Monoclinic YInGa2N4 from first principles

This crystal was modelled from YScGa2N4 (Cm; itself made from ScN by substitution) by replacing Sc by In.

How was it computed?
We optimised the atoms and lattice with plane-wave PBE, keeping the symmetry. We then ran the hybrid HSEsol on the result. For comparison we relaxed it with the machine-learned potential PET-OMAD-S.

Computing times, on virtual CPUs of a shared Intel Xeon (Granite Rapids) server
Method | k-points | One run
PBE | 8×8×4 | 83 s on 1 CPU
r2SCAN | 8×8×4 | 3.3 min on 2 CPUs
HSEsol | 5×5×2 | 3.2 min on 1 CPU
PET-OMAD-S | n/a | under 1 s on 1 CPU
One run is the wall time to compute the 8-atom cell from scratch, at fixed geometry with those k-points, plus any analysis of its bands, orbitals and charges, which differs between methods.

A machine-learned potential finds that this structure, once disturbed, distorts and gains at least 175 meV per atom.

Where are the atoms?
The crystal is monoclinic (Cm). Its primitive cell in POSCAR format:
YInGa2N4
1.0
5.3231 -1.5952 0.1687
5.3231 1.5952 0.1687
-0.796 0 5.7601
N In Ga Y
4 1 2 1
Direct
0.1161 0.1161 0.3761
0.8975 0.8975 0.636
0.64 0.64 0.9146
0.3676 0.3676 0.1703
0.004 0.004 0.002
0.7451 0.7451 0.2151
0.4841 0.4841 0.4682
0.2457 0.2457 0.7177

What does the calculation predict?
Band gap (eV): PBE gives 0.59, HSEsol gives 1.52
Formation energy (eV/atom): PBE gives −0.267, PET-OMAD-S gives −0.453
Volume per atom (Å³): PBE gives 12.28, PET-OMAD-S gives 11.74
Harmonic-mean electron mass (m_e): PBE gives 0.102
Harmonic-mean hole mass (m_e): PBE gives 0.59
Highest TO phonon at Γ (cm⁻¹): PBE gives 591, PET-OMAD-S gives 613

In PBE the gap is indirect; the valence edge is mainly N p; the conduction edge is mainly N s and Ga s.

What is known of its stability?
At 0 K, PBE finds it unstable, with imaginary vibration at the zone centre (down to 257i cm⁻¹).